In5ScN6 (Pmm2)

This crystal was derived from In5AlN6 (Pmm2; itself made from InN by substitution) by replacing Al by Sc.

How was it computed?
We optimised the atoms and lattice with plane-wave PBE, keeping the symmetry. We then ran the hybrid B3LYP on the result. For comparison we relaxed it with the machine-learned potential MACE-MPA-0.

Computing times, on virtual CPUs of a shared Intel Xeon (Granite Rapids) server
Method | k-points | One run
PBE | 7×3×5 | 1.8 min on 1 CPU
B3LYP | 4×2×3 | 6.1 min on 2 CPUs
MACE-MPA-0 | n/a | under 1 s on 1 CPU
One run is the wall time to compute the 12-atom cell from scratch, at fixed geometry with those k-points, plus any analysis of its bands, orbitals and charges, which differs between methods.

Where are the atoms?
The crystal is orthorhombic (Pmm2). Its primitive cell in POSCAR format:
In5ScN6
1.0
3.5563 0 0
0 10.6471 0
0 0 5.0121
N Sc In
6 1 5
Direct
0.5 0 0.2521
0 0.832 0.7517
0.5 0.6605 0.2557
0 0.5 0.7321
0.5 0.3395 0.2557
0 0.168 0.7517
0.5 0.5 0.5025
0 0 0.0001
0.5 0.8313 0.4993
0 0.6634 0.9998
0 0.3366 0.9998
0.5 0.1687 0.4993

Sc has 4 N at 2.11 to 2.12 Å; In has 4 N at 2.18 to 2.20 Å.

What does the calculation predict?
Band gap (eV): PBE gives 0.23, B3LYP gives 1.47
Formation energy (eV/atom): PBE gives −0.154, MACE-MPA-0 gives −0.223
Volume per atom (Å³): PBE gives 15.81, MACE-MPA-0 gives 15.95
Bulk modulus (GPa): PBE gives 124, MACE-MPA-0 gives 111
Shear modulus (GPa): PBE gives 49, MACE-MPA-0 gives 45
Debye temperature from elasticity (K): PBE gives 376, MACE-MPA-0 gives 358

The PBE gap is so narrow that the bands may be crossed or inverted. The tight-binding model GFN1-xTB disagrees on the volume per atom, giving 14.53 Å³.

What is known of its stability?
At 0 K, PBE finds no imaginary vibration at the zone centre.